Crystal record: NaSrSCl (R3m)

NaSrSCl was derived from KSrSCl (R3m) by replacing K by Na.

How was it computed?
We optimised the atoms and lattice with plane-wave r2SCAN in VASP, keeping the symmetry. We then ran the hybrid HSE06 (VASP) on the result.

Computing times, on virtual CPUs of a shared AMD EPYC server
Method | k-points | One run
r2SCAN (VASP) | 7×7×7 | not given
MS2 (GPAW) | 7×7×7 | 4.5 min on 2 CPUs
TASK (GPAW) | 7×7×7 | 3.7 min on 2 CPUs
RS-DDH (VASP) | 4×4×4 | not given
HSE06 (VASP) | 4×4×4 | not given
RPA@r2SCAN (VASP) | n/a | not given
One run is the wall time to compute the 4-atom cell from scratch, at fixed geometry with those k-points, plus any analysis of its bands, orbitals and charges, which differs between methods. One run of RS-DDH (VASP) leaves out the run for its permittivity. Semilocal runs correct the energies, forces and stresses of HSE06 (VASP) for a coarse k-mesh, and a single run's time leaves them out. The RPA's time for a cell covers about twenty starts of its program, on the primitive cell and several k-meshes, which count as one run.

The formation energy's elemental references include the S8 molecule. For the thermal conductivity, force constants were fitted to randomly displaced supercells, with k-meshes of their own, for the phonons' Boltzmann equation with three-phonon, four-phonon and isotope scattering. The crystal is perfect, ordered and at its 0 K volume, and conduction and scattering by electrons are left out. With r2SCAN or PBEsol, half of about 90 measured crystals came within a fifth and nine in ten within a factor of 2, not counting the softest and most anharmonic, for which no value is given. Heat that tunnels between modes is added, by Wigner's formula. Where no program gave Born charges under r2SCAN, PBEsol's were used, which in eleven tests changed a value by up to 4%. Where vibrations are sensitive to thermal motion, as here, PBEsol has typically come out a sixth too low. A learned potential lacks long-range dipole forces, and is typically 10 to 25% from DFT. The HSE06 k-mesh is coarse, which can put its gap about 0.05 eV off.

Where are the atoms?
The crystal is trigonal (R3m). Its primitive cell in extended XYZ format, in Å:
4
Lattice="-2.1247 3.68 0 2.1247 3.68 0 -2.1247 -1.2267 -6.6759" pbc="T T T"
S 0 2.453 -1.531
Cl -2.125 3.68 -4.865
Na -2.125 3.68 -0.077
Sr 0 4.907 -3.044

What does the calculation predict?
Property | r2SCAN | HSE06
Band gap (eV) | 3.88 | 4.32
Formation energy (eV/atom) | −2.175 | n/a
Volume per atom (Å³) | 26.10 | n/a
Mean lattice thermal conductivity at 300 K (W/(m K)) | 2.24 | n/a

In r2SCAN the gap is direct; the valence edge is mainly S p; the conduction edge is mainly Cl s, S s and Na s.

What is known of its stability?
At 0 K, PBEsol in the program VASP finds no imaginary vibration at the zone centre. The RPA's numerical error is about 5 meV per atom in a crystal with a clear gap and 15 in one without, or at times three times that, so it doesn't resolve smaller differences. In RPA@r2SCAN (VASP), at the r2SCAN geometry, this crystal's formation energy from the elements is −2.237 eV/atom.